Relaxed structures: LiGaSSe

In LiGaSSe, a fraction x of the Li atoms was replaced by Na. Every composition used one cell of 12 atoms with 3 of these sites, and the atoms and the lattice relaxed.

NaGaSSe (P3m1), relaxed in PBE (GPAW):
{"group": "P3m1", "cell": {"a": 3.73, "c": 6.869}, "sites": [["Ga", "1c", "2/3", "1/3", 0.9919], ["Na", "1c", "2/3", "1/3", 0.5111], ["S", "1b", "1/3", "2/3", 0.7929], ["Se", "1a", 0, 0, 0.2041]]}
